Relaxed structures: CoPtPdNi

Films of CoPtPdNi with (100) faces were cut to different thicknesses. Each has the bulk's composition, and bare surfaces. The in-plane lattice was held at the bulk's, and all atoms relaxed.

The (100) surface of CoPtPdNi (I-4m2), 3.8 Å film, spin-polarized, relaxed in PBEsol (our DFT code):
8
Lattice="3.7606 0 0 0 7.22 0 0 0 14.8803" pbc="T T F"
Pd 0 1.921 6.318
Pt 0 5.322 6.641
Ni 1.88 7.1 6.566
Co 1.88 3.706 6.791
Co 0 0.096 8.09
Pt 1.88 1.712 8.24
Ni 0 3.49 8.314
Pd 1.88 5.531 8.562

The (100) surface of CoPtPdNi (I-4m2), 5.6 Å film, spin-polarized, relaxed in PBEsol (our DFT code):
12
Lattice="3.7606 0 0 0 7.22 0 0 0 16.7606" pbc="T T F"
Pd 0 1.827 6.468
Pt 0 5.397 6.522
Co 1.88 3.637 6.595
Ni 1.88 7.196 6.631
Co 0 0.018 8.38
Pt 1.88 1.817 8.38
Ni 0 3.588 8.38
Pd 1.88 5.394 8.38
Ni 1.88 7.196 10.13
Co 1.88 3.637 10.166
Pt 0 5.397 10.239
Pd 0 1.827 10.293

The (100) surface of CoPtPdNi (I-4m2), 7.5 Å film, spin-polarized, relaxed in PBEsol (our DFT code):
16
Lattice="3.7606 0 0 0 7.22 0 0 0 18.6409" pbc="T T F"
Pd 0 1.851 6.426
Pt 0 5.368 6.526
Co 1.88 3.662 6.628
Ni 1.88 7.17 6.629
Co 0 0.006 8.273
Pt 1.88 1.813 8.332
Ni 0 3.604 8.36
Pd 1.88 5.405 8.438
Pd 0 1.795 10.203
Pt 0 5.423 10.309
Ni 1.88 7.214 10.28
Co 1.88 3.616 10.367
Co 0 0.052 12.013
Ni 0 3.56 12.011
Pt 1.88 1.758 12.115
Pd 1.88 5.461 12.215

The (100) surface of CoPtPdNi (I-4m2), 7.5 Å film, spin-polarized, relaxed in r2SCAN (VASP):
16
Lattice="3.847 0 0 0 7.1223 0 0 0 18.6409" pbc="T T F"
Pd 0 1.786 6.365
Co 1.923 3.612 6.473
Pt 0 5.339 6.495
Ni 1.923 7.079 6.515
Co 0 0.008 8.299
Pt 1.923 1.777 8.288
Ni 0 3.558 8.316
Pd 1.923 5.33 8.431
Pd 0 1.769 10.21
Co 1.923 3.569 10.342
Ni 1.923 7.119 10.325
Pt 0 5.338 10.353
Pt 1.923 1.777 12.146
Ni 0 3.518 12.126
Co 0 0.051 12.168
Pd 1.923 5.347 12.276
